Relaxed structures: AuCuIn8

Biaxial strain was applied to AuCuIn8 in the (001) plane. Positive strain is tensile. Indices refer to the conventional cell of the ordered crystal (C222). The atoms and the rest of the lattice relaxed, so that the only stress is the imposed one.

AuCuIn8 (C222), -1.5% biaxial strain in the (001) plane, relaxed in PBEsol (GPAW):
{"group": "C222", "cell": {"a": 6.099, "b": 11.752, "c": 6.378}, "sites": [["Au", "2c", 0, 0.5, 0.5], ["Cu", "2a", 0, 0, 0], ["In", "8l", 0.1683, 0.1319, 0.6873], ["In", "8l", 0.182, 0.3709, 0.1708]]}

AuCuIn8 (C222), -3% biaxial strain in the (001) plane, relaxed in PBEsol (GPAW):
{"group": "C222", "cell": {"a": 6.006, "b": 11.573, "c": 6.491}, "sites": [["Au", "2c", 0, 0.5, 0.5], ["Cu", "2a", 0, 0, 0], ["In", "8l", 0.1645, 0.1315, 0.6866], ["In", "8l", 0.1781, 0.3717, 0.1682]]}

AuCuIn8 (C222), -4.5% biaxial strain in the (001) plane, relaxed in PBEsol (GPAW):
{"group": "C222", "cell": {"a": 5.913, "b": 11.394, "c": 6.694}, "sites": [["Au", "2c", 0, 0.5, 0.5], ["Cu", "2a", 0, 0, 0], ["In", "8l", 0.1572, 0.1305, 0.6837], ["In", "8l", 0.1708, 0.3726, 0.1656]]}

AuCuIn8 (C222), -4.5% biaxial strain in the (001) plane, other dimensions held, relaxed in PBEsol (GPAW):
{"group": "C222", "cell": {"a": 5.913, "b": 11.394, "c": 6.295}, "sites": [["Au", "2c", 0, 0.5, 0.5], ["Cu", "2a", 0, 0, 0], ["In", "8l", 0.1627, 0.1329, 0.6863], ["In", "8l", 0.1776, 0.3702, 0.1682]]}
